Relaxed structures: Nb2AsP

Films of Nb2AsP with (010) faces were cut to different thicknesses. Each has the bulk's composition, and bare surfaces. Indices refer to the conventional cell of the ordered crystal (Pc). On the tetragonal axes of the simpler crystal in which As and P aren't told apart, (010) is of the type {110}. The in-plane lattice was held at the bulk's, and all atoms relaxed.

The (010) surface of Nb2AsP (Pc), 19.1 Å film, relaxed in PBEsol:
32
Lattice="6.203 0.0021 0 -1.8427 4.4113 0 0 0 30.9554" pbc="T T F"
As 3.419 4.057 6.351
Nb 5.241 2.24 6.779
P 1.343 1.895 7.66
Nb 3.11 0.045 7.785
Nb 6.191 0.016 8.826
P 4.422 1.811 8.977
Nb 2.169 2.177 10.061
As 0.364 4.029 10.116
Nb -0.903 2.172 11.343
As 3.491 4.028 11.274
Nb 3.102 0.018 12.514
P 1.335 1.848 12.48
Nb 0.002 0.013 13.656
P 4.428 1.846 13.702
Nb 2.198 2.17 14.854
As 0.395 4.024 14.893
Nb -0.904 2.169 16.101
As 3.496 4.025 16.063
Nb 3.103 0.014 17.299
P 1.326 1.845 17.253
Nb 0 0.017 18.441
P 4.436 1.849 18.475
Nb 2.198 2.173 19.613
As 0.39 4.027 19.681
As 3.465 4.03 20.839
Nb 5.271 2.179 20.894
P 1.321 1.81 21.979
Nb 3.089 0.015 22.129
Nb 0.009 0.044 23.171
P 4.445 1.896 23.296
Nb 2.139 2.239 24.176
As 0.317 4.056 24.604
